Relaxed structures: Cu2HgGeS2Te2

Biaxial strain was applied to Cu2HgGeS2Te2 in the (010) plane. Positive strain is tensile. Indices refer to the conventional cell of the ordered crystal (C2). The atoms and the rest of the lattice relaxed, so that the only stress is the imposed one.

Cu2HgGeS2Te2 (C2), relaxed in LDA (GPAW):
{"group": "C2", "cell": {"a": 12.329, "b": 5.721, "c": 5.737, "beta": 116.15}, "sites": [["Cu", "4c", 0.2496, 0.9912, 0.3011], ["Ge", "2b", 0, 0.9464, 0.5], ["Hg", "2a", 0, 0.4991, 0], ["S", "4c", 0.1337, 0.745, 0.3975], ["Te", "4c", 0.1451, 0.2109, 0.8738]]}

Cu2HgGeS2Te2 (C2), relaxed in vdW-DF2 (VASP):
{"group": "C2", "cell": {"a": 13.035, "b": 6.112, "c": 6.163, "beta": 116.28}, "sites": [["Cu", "4c", 0.2487, 0.4934, 0.6911], ["Ge", "2b", 0, 0.9489, 0.5], ["Hg", "2a", 0, 0.4878, 0], ["S", "4c", 0.132, 0.7503, 0.3993], ["Te", "4c", 0.146, 0.2078, 0.871]]}

Cu2HgGeS2Te2 (C2), relaxed in HISS (our DFT code):
{"group": "C2", "cell": {"a": 12.554, "b": 5.817, "c": 5.819, "beta": 115.95}, "sites": [["Cu", "4c", 0.2498, 0.4909, 0.6945], ["Ge", "2b", 0, 0.9507, 0.5], ["Hg", "2a", 0, 0.4932, 0], ["S", "4c", 0.1249, 0.7495, 0.3939], ["Te", "4c", 0.1413, 0.2075, 0.867]]}

Cu2HgGeS2Te2 (C2), -2% biaxial strain in the (010) plane, relaxed in r2SCAN (our DFT code):
{"group": "C2", "cell": {"a": 12.272, "b": 5.982, "c": 5.729, "beta": 116.12}, "sites": [["Cu", "4c", 0.2482, 0.4915, 0.6942], ["Ge", "2b", 0, 0.9475, 0.5], ["Hg", "2a", 0, 0.4957, 0], ["S", "4c", 0.1317, 0.7493, 0.3978], ["Te", "4c", 0.1445, 0.2074, 0.8717]]}

Cu2HgGeS2Te2 (C2), -2% biaxial strain in the (010) plane, relaxed in PBEsol (our DFT code):
{"group": "C2", "cell": {"a": 12.184, "b": 5.93, "c": 5.688, "beta": 116.19}, "sites": [["Cu", "4c", 0.2484, 0.4921, 0.6936], ["Ge", "2b", 0, 0.946, 0.5], ["Hg", "2a", 0, 0.4969, 0], ["S", "4c", 0.1336, 0.747, 0.3958], ["Te", "4c", 0.1461, 0.2093, 0.8742]]}

Cu2HgGeS2Te2 (C2), -2% biaxial strain in the (010) plane, relaxed in LDA (GPAW):
{"group": "C2", "cell": {"a": 12.082, "b": 5.869, "c": 5.622, "beta": 116.17}, "sites": [["Cu", "4c", 0.2486, 0.4914, 0.6969], ["Ge", "2b", 0, 0.9463, 0.5], ["Hg", "2a", 0, 0.498, 0], ["S", "4c", 0.1343, 0.7464, 0.3963], ["Te", "4c", 0.1456, 0.2099, 0.8746]]}

Cu2HgGeS2Te2 (C2), -2% biaxial strain in the (010) plane, relaxed in HSE06 (our DFT code):
{"group": "C2", "cell": {"a": 12.328, "b": 5.988, "c": 5.739, "beta": 116.01}, "sites": [["Cu", "4c", 0.248, 0.4926, 0.6928], ["Ge", "2b", 0, 0.9495, 0.5], ["Hg", "2a", 0, 0.4913, 0], ["S", "4c", 0.1272, 0.7503, 0.3929], ["Te", "4c", 0.1436, 0.2066, 0.869]]}

Cu2HgGeS2Te2 (C2), -2% biaxial strain in the (010) plane, relaxed in HISS (our DFT code):
{"group": "C2", "cell": {"a": 12.301, "b": 5.953, "c": 5.704, "beta": 115.96}, "sites": [["Cu", "4c", 0.2481, 0.4918, 0.6929], ["Ge", "2b", 0, 0.95, 0.5], ["Hg", "2a", 0, 0.4923, 0], ["S", "4c", 0.1256, 0.7504, 0.3924], ["Te", "4c", 0.1423, 0.2065, 0.8681]]}

Cu2HgGeS2Te2 (C2), -1% biaxial strain in the (010) plane, relaxed in r2SCAN (our DFT code):
{"group": "C2", "cell": {"a": 12.397, "b": 5.91, "c": 5.788, "beta": 116.12}, "sites": [["Cu", "4c", 0.2492, 0.4915, 0.6952], ["Ge", "2b", 0, 0.9475, 0.5], ["Hg", "2a", 0, 0.4959, 0], ["S", "4c", 0.1314, 0.7487, 0.3984], ["Te", "4c", 0.1442, 0.2079, 0.8712]]}

Cu2HgGeS2Te2 (C2), -1% biaxial strain in the (010) plane, relaxed in PBEsol (our DFT code):
{"group": "C2", "cell": {"a": 12.309, "b": 5.856, "c": 5.746, "beta": 116.19}, "sites": [["Cu", "4c", 0.2495, 0.492, 0.6947], ["Ge", "2b", 0, 0.9461, 0.5], ["Hg", "2a", 0, 0.4974, 0], ["S", "4c", 0.1333, 0.7462, 0.3965], ["Te", "4c", 0.1458, 0.2098, 0.8738]]}

Cu2HgGeS2Te2 (C2), -1% biaxial strain in the (010) plane, relaxed in LDA (GPAW):
{"group": "C2", "cell": {"a": 12.206, "b": 5.796, "c": 5.68, "beta": 116.17}, "sites": [["Cu", "4c", 0.2496, 0.4912, 0.6981], ["Ge", "2b", 0, 0.9463, 0.5], ["Hg", "2a", 0, 0.4986, 0], ["S", "4c", 0.134, 0.7456, 0.397], ["Te", "4c", 0.1453, 0.2105, 0.8742]]}

Cu2HgGeS2Te2 (C2), -1% biaxial strain in the (010) plane, relaxed in HSE06 (our DFT code):
{"group": "C2", "cell": {"a": 12.454, "b": 5.919, "c": 5.798, "beta": 116.01}, "sites": [["Cu", "4c", 0.249, 0.4922, 0.6938], ["Ge", "2b", 0, 0.9498, 0.5], ["Hg", "2a", 0, 0.4917, 0], ["S", "4c", 0.1269, 0.7497, 0.3938], ["Te", "4c", 0.1431, 0.2072, 0.8685]]}

Cu2HgGeS2Te2 (C2), -1% biaxial strain in the (010) plane, relaxed in HISS (our DFT code):
{"group": "C2", "cell": {"a": 12.426, "b": 5.885, "c": 5.762, "beta": 115.96}, "sites": [["Cu", "4c", 0.2491, 0.4914, 0.6939], ["Ge", "2b", 0, 0.9502, 0.5], ["Hg", "2a", 0, 0.4927, 0], ["S", "4c", 0.1253, 0.7499, 0.3931], ["Te", "4c", 0.1418, 0.207, 0.8674]]}

Cu2HgGeS2Te2 (C2), +1% biaxial strain in the (010) plane, relaxed in r2SCAN (our DFT code):
{"group": "C2", "cell": {"a": 12.648, "b": 5.768, "c": 5.905, "beta": 116.12}, "sites": [["Cu", "4c", 0.2494, 0.9914, 0.3037], ["Ge", "2b", 0, 0.9477, 0.5], ["Hg", "2a", 0, 0.4959, 0], ["S", "4c", 0.1309, 0.7477, 0.3992], ["Te", "4c", 0.1435, 0.2089, 0.8702]]}

Cu2HgGeS2Te2 (C2), +1% biaxial strain in the (010) plane, relaxed in PBEsol (our DFT code):
{"group": "C2", "cell": {"a": 12.557, "b": 5.707, "c": 5.863, "beta": 116.19}, "sites": [["Cu", "4c", 0.249, 0.992, 0.3041], ["Ge", "2b", 0, 0.9465, 0.5], ["Hg", "2a", 0, 0.4977, 0], ["S", "4c", 0.1327, 0.7451, 0.3972], ["Te", "4c", 0.1454, 0.2107, 0.8732]]}

Cu2HgGeS2Te2 (C2), +1% biaxial strain in the (010) plane, relaxed in LDA (GPAW):
{"group": "C2", "cell": {"a": 12.452, "b": 5.647, "c": 5.794, "beta": 116.17}, "sites": [["Cu", "4c", 0.2489, 0.9912, 0.3005], ["Ge", "2b", 0, 0.9466, 0.5], ["Hg", "2a", 0, 0.4992, 0], ["S", "4c", 0.1334, 0.7444, 0.3978], ["Te", "4c", 0.1449, 0.2114, 0.8736]]}

Cu2HgGeS2Te2 (C2), +1% biaxial strain in the (010) plane, relaxed in HSE06 (our DFT code):
{"group": "C2", "cell": {"a": 12.706, "b": 5.781, "c": 5.915, "beta": 116.01}, "sites": [["Cu", "4c", 0.2497, 0.9912, 0.3054], ["Ge", "2b", 0, 0.9508, 0.5], ["Hg", "2a", 0, 0.4921, 0], ["S", "4c", 0.1261, 0.749, 0.3951], ["Te", "4c", 0.1423, 0.2082, 0.8678]]}

Cu2HgGeS2Te2 (C2), +1% biaxial strain in the (010) plane, relaxed in HISS (our DFT code):
{"group": "C2", "cell": {"a": 12.677, "b": 5.75, "c": 5.878, "beta": 115.96}, "sites": [["Cu", "4c", 0.2496, 0.9904, 0.3053], ["Ge", "2b", 0, 0.9511, 0.5], ["Hg", "2a", 0, 0.4934, 0], ["S", "4c", 0.1245, 0.7492, 0.3944], ["Te", "4c", 0.1408, 0.208, 0.8665]]}

Cu2HgGeS2Te2 (C2), +2% biaxial strain in the (010) plane, relaxed in r2SCAN (our DFT code):
{"group": "C2", "cell": {"a": 12.773, "b": 5.697, "c": 5.963, "beta": 116.12}, "sites": [["Cu", "4c", 0.2489, 0.9913, 0.3037], ["Ge", "2b", 0, 0.948, 0.5], ["Hg", "2a", 0, 0.4957, 0], ["S", "4c", 0.1306, 0.7474, 0.3994], ["Te", "4c", 0.1433, 0.2093, 0.8698]]}

Cu2HgGeS2Te2 (C2), +2% biaxial strain in the (010) plane, relaxed in PBEsol (our DFT code):
{"group": "C2", "cell": {"a": 12.682, "b": 5.634, "c": 5.921, "beta": 116.19}, "sites": [["Cu", "4c", 0.2485, 0.9915, 0.3038], ["Ge", "2b", 0, 0.9471, 0.5], ["Hg", "2a", 0, 0.4983, 0], ["S", "4c", 0.1324, 0.7445, 0.3978], ["Te", "4c", 0.1451, 0.2111, 0.8733]]}

Cu2HgGeS2Te2 (C2), +2% biaxial strain in the (010) plane, relaxed in LDA (GPAW):
{"group": "C2", "cell": {"a": 12.575, "b": 5.573, "c": 5.852, "beta": 116.17}, "sites": [["Cu", "4c", 0.2483, 0.9911, 0.3002], ["Ge", "2b", 0, 0.9469, 0.5], ["Hg", "2a", 0, 0.4993, 0], ["S", "4c", 0.1331, 0.7439, 0.398], ["Te", "4c", 0.1448, 0.2117, 0.8734]]}

Cu2HgGeS2Te2 (C2), +2% biaxial strain in the (010) plane, relaxed in vdW-DF2 (VASP):
{"group": "C2", "cell": {"a": 13.296, "b": 5.964, "c": 6.29, "beta": 116.27}, "sites": [["Cu", "4c", 0.247, 0.491, 0.6843], ["Ge", "2b", 0, 0.9517, 0.5], ["Hg", "2a", 0, 0.4853, 0], ["S", "4c", 0.131, 0.751, 0.3984], ["Te", "4c", 0.1459, 0.2093, 0.8704]]}

Cu2HgGeS2Te2 (C2), +2% biaxial strain in the (010) plane, relaxed in HSE06 (our DFT code):
{"group": "C2", "cell": {"a": 12.831, "b": 5.712, "c": 5.973, "beta": 116.01}, "sites": [["Cu", "4c", 0.2493, 0.9906, 0.3056], ["Ge", "2b", 0, 0.9516, 0.5], ["Hg", "2a", 0, 0.492, 0], ["S", "4c", 0.1256, 0.7489, 0.3955], ["Te", "4c", 0.1419, 0.2086, 0.8674]]}

Cu2HgGeS2Te2 (C2), +2% biaxial strain in the (010) plane, relaxed in HISS (our DFT code):
{"group": "C2", "cell": {"a": 12.803, "b": 5.682, "c": 5.936, "beta": 115.96}, "sites": [["Cu", "4c", 0.2492, 0.99, 0.3054], ["Ge", "2b", 0, 0.9516, 0.5], ["Hg", "2a", 0, 0.4932, 0], ["S", "4c", 0.124, 0.749, 0.3948], ["Te", "4c", 0.1404, 0.2085, 0.866]]}

Cu2HgGeS2Te2 (C2), +2% biaxial strain in the (010) plane, other dimensions held, relaxed in r2SCAN (our DFT code):
{"group": "C2", "cell": {"a": 12.773, "b": 5.84, "c": 5.963, "beta": 116.12}, "sites": [["Cu", "4c", 0.2498, 0.9905, 0.3041], ["Ge", "2b", 0, 0.9482, 0.5], ["Hg", "2a", 0, 0.4953, 0], ["S", "4c", 0.1309, 0.7487, 0.4004], ["Te", "4c", 0.143, 0.2089, 0.87]]}

Cu2HgGeS2Te2 (C2), +2% biaxial strain in the (010) plane, other dimensions held, relaxed in PBEsol (our DFT code):
{"group": "C2", "cell": {"a": 12.682, "b": 5.782, "c": 5.921, "beta": 116.19}, "sites": [["Cu", "4c", 0.2496, 0.991, 0.3046], ["Ge", "2b", 0, 0.9471, 0.5], ["Hg", "2a", 0, 0.4972, 0], ["S", "4c", 0.1329, 0.7459, 0.3983], ["Te", "4c", 0.145, 0.2108, 0.8732]]}

Cu2HgGeS2Te2 (C2), +2% biaxial strain in the (010) plane, other dimensions held, relaxed in LDA (GPAW):
{"group": "C2", "cell": {"a": 12.575, "b": 5.721, "c": 5.852, "beta": 116.17}, "sites": [["Cu", "4c", 0.2494, 0.9901, 0.3008], ["Ge", "2b", 0, 0.9472, 0.5], ["Hg", "2a", 0, 0.4992, 0], ["S", "4c", 0.1336, 0.7451, 0.3988], ["Te", "4c", 0.1445, 0.2114, 0.8738]]}

Cu2HgGeS2Te2 (C2), +2% biaxial strain in the (010) plane, other dimensions held, relaxed in HSE06 (our DFT code):
{"group": "C2", "cell": {"a": 12.831, "b": 5.85, "c": 5.973, "beta": 116.01}, "sites": [["Cu", "4c", 0.2497, 0.4901, 0.6944], ["Ge", "2b", 0, 0.9516, 0.5], ["Hg", "2a", 0, 0.491, 0], ["S", "4c", 0.1255, 0.7504, 0.396], ["Te", "4c", 0.1415, 0.2081, 0.867]]}

Cu2HgGeS2Te2 (C2), +2% biaxial strain in the (010) plane, other dimensions held, relaxed in HISS (our DFT code):
{"group": "C2", "cell": {"a": 12.803, "b": 5.817, "c": 5.936, "beta": 115.96}, "sites": [["Cu", "4c", 0.2499, 0.4896, 0.6949], ["Ge", "2b", 0, 0.9516, 0.5], ["Hg", "2a", 0, 0.4925, 0], ["S", "4c", 0.1238, 0.7503, 0.395], ["Te", "4c", 0.14, 0.2079, 0.8656]]}
